Relaxed structures: FeCoPtNi

Biaxial strain was applied to FeCoPtNi in the (001) plane. Positive strain is tensile. Indices refer to the conventional cell of the ordered crystal (Pmmm). On the tetragonal axes of the simpler crystal in which Fe and Co aren't told apart, (001) is of the type {001}. The atoms and the rest of the lattice relaxed, so that the only stress is the imposed one.

FeCoPtNi (Pmmm), -2% biaxial strain in the (001) plane, spin-polarized, relaxed in PBE (GPAW):
{"group": "Pmmm", "cell": {"a": 3.569, "b": 3.591, "c": 3.821}, "sites": [["Co", "1f", 0.5, 0.5, 0], ["Fe", "1a", 0, 0, 0], ["Ni", "1d", 0.5, 0, 0.5], ["Pt", "1g", 0, 0.5, 0.5]]}

FeCoPtNi (Pmmm), -1% biaxial strain in the (001) plane, spin-polarized, relaxed in PBE (GPAW):
{"group": "Pmmm", "cell": {"a": 3.606, "b": 3.627, "c": 3.784}, "sites": [["Co", "1f", 0.5, 0.5, 0], ["Fe", "1a", 0, 0, 0], ["Ni", "1d", 0.5, 0, 0.5], ["Pt", "1g", 0, 0.5, 0.5]]}

FeCoPtNi (Pmmm), +1% biaxial strain in the (001) plane, spin-polarized, relaxed in PBE (GPAW):
{"group": "Pmmm", "cell": {"a": 3.679, "b": 3.701, "c": 3.711}, "sites": [["Co", "1f", 0.5, 0.5, 0], ["Fe", "1a", 0, 0, 0], ["Ni", "1d", 0.5, 0, 0.5], ["Pt", "1g", 0, 0.5, 0.5]]}

FeCoPtNi (Pmmm), +2% biaxial strain in the (001) plane, spin-polarized, relaxed in PBE (GPAW):
{"group": "Pmmm", "cell": {"a": 3.675, "b": 3.715, "c": 3.737}, "sites": [["Co", "1g", 0, 0.5, 0.5], ["Fe", "1a", 0, 0, 0], ["Ni", "1f", 0.5, 0.5, 0], ["Pt", "1d", 0.5, 0, 0.5]]}

FeCoPtNi (Pmmm), +2% biaxial strain in the (001) plane, other dimensions held, spin-polarized, relaxed in PBE (GPAW):
{"group": "Pmmm", "cell": {"a": 3.715, "b": 3.737, "c": 3.747}, "sites": [["Co", "1f", 0.5, 0.5, 0], ["Fe", "1a", 0, 0, 0], ["Ni", "1d", 0.5, 0, 0.5], ["Pt", "1g", 0, 0.5, 0.5]]}
